PtGe3Se4Te4 (Cm)

PtGe3Se4Te4 was modelled from PtSeTe (P21/m) by replacing 75% of the Pt by Ge in an ordered pattern.

Method
We optimised the atoms and lattice with plane-wave rVV10 in our DFT code, keeping the symmetry.

Computing times, on virtual CPUs of a shared AMD EPYC server
Method | k-points | One run
rVV10 (our DFT code) | 5×5×5 | 2.3 min on 1 CPU
r2SCAN-L (VASP) | 5×5×5 | not given
One run is the wall time to compute the 12-atom cell from scratch, at fixed geometry with those k-points, plus any analysis of its bands, orbitals and charges, which differs between methods.

The density of states is a broadened average over interpolated bands, and can be 20% or more from the value at the Fermi level itself. The geometry comes from the rVV10 functional, which tends to make lattice constants too large, by up to about 3%.

Structure
The crystal is monoclinic (Cm). Its primitive cell in extended XYZ format, in Å:
12
Lattice="-5.6809 3.9701 -0.1249 5.6809 3.9701 0.1249 -0.0797 -3.9701 -6.9098" pbc="T T T"
Se -1.471 2.927 -0.563
Se 4.21 3.029 -0.439
Se -4.315 0.993 -6.535
Se 1.497 0.993 -6.468
Te -4.038 3.072 -2.913
Te 1.643 2.883 -2.788
Te -1.631 0.993 -3.869
Te 3.737 0.993 -3.901
Ge 0.089 -0.907 -5.356
Ge 0.089 2.893 -5.356
Ge -0.253 4.963 -1.602
Pt -0.034 0.993 -1.671

Properties
Property | rVV10
Formation energy (eV/atom) | −0.113
Volume per atom (Å³) | 25.97
Bulk modulus (GPa) | 32
Density of states within 0.4 eV of E_F (states/eV per atom) | 0.55
Shear modulus (GPa) | 11
Debye temperature from elasticity (K) | 143

It has no band gap in rVV10, and the states at the Fermi level are mainly Te p and Se p. r2SCAN+rVV10 in our DFT code has no result, as its relaxation didn't settle in 14 steps.

Stability
At 0 K, rVV10 finds no imaginary vibration at the zone centre.